Ca2PtRhSi2 (P21/m)

This crystal was built from CaRhSi (P4/nmm) by making a 2 + 2 superlattice of Rh and Pt (100) planes (on the ordered crystal's own axes).

We optimised the atoms and lattice with plane-wave r2SCAN in VASP, keeping the symmetry. For comparison we relaxed it with PBEsol (VASP), the machine-learned potential PET-OMat-S and SG4 (VASP).

Computing times, on virtual CPUs of a shared Intel Xeon server
Method | k-points | One run
r2SCAN (VASP) | 8×5×4 | 3.5 min on 4 CPUs
PBEsol (VASP) | 8×5×4 | 3.7 min on 2 CPUs
SG4 (VASP) | 8×5×4 | 3.6 min on 2 CPUs
PET-OMat-S | n/a | under 1 s on 1 CPU
One run is the wall time to compute the 12-atom cell from scratch, at fixed geometry with those k-points, plus any analysis of its bands, orbitals and charges, which differs between methods.

SG4 is a GGA for solids, built on the semiclassical atom's expansion to fourth order. The density of states is a broadened average over interpolated bands, and can be 20% or more from the value at the Fermi level itself.

data_Ca2PtRhSi2
_symmetry_space_group_name_H-M 'P21/m'
_symmetry_Int_Tables_number 11
_cell_length_a 7.251
_cell_length_b 4.047
_cell_length_c 8.103
_cell_angle_alpha 90
_cell_angle_beta 90.03
_cell_angle_gamma 90
loop_
_atom_site_label
_atom_site_fract_x
_atom_site_fract_y
_atom_site_fract_z
Si1 0.2003 0.75 0.3711
Si2 0.8156 0.25 0.1206
Ca1 0.3335 0.25 0.6273
Ca2 0.3313 0.25 0.1232
Pt1 0.0013 0.25 0.3766
Rh1 0.0008 0.75 0.1274

Property | Method and value
Formation energy (eV/atom) | r2SCAN gives −0.862, PBEsol gives −0.848, PET-OMat-S gives −0.812, SG4 gives −0.845
Volume per atom (Å³) | r2SCAN gives 19.82, PBEsol gives 19.32, PET-OMat-S gives 20.10, SG4 gives 19.34
Bulk modulus (GPa) | PET-OMat-S gives 64
Density of states within 0.4 eV of E_F (states/eV per atom) | r2SCAN gives 0.51, PBEsol gives 0.52, SG4 gives 0.51

It has no band gap in r2SCAN.

At 0 K, PET-OMat-S finds no imaginary vibration in a supercell of 24 atoms.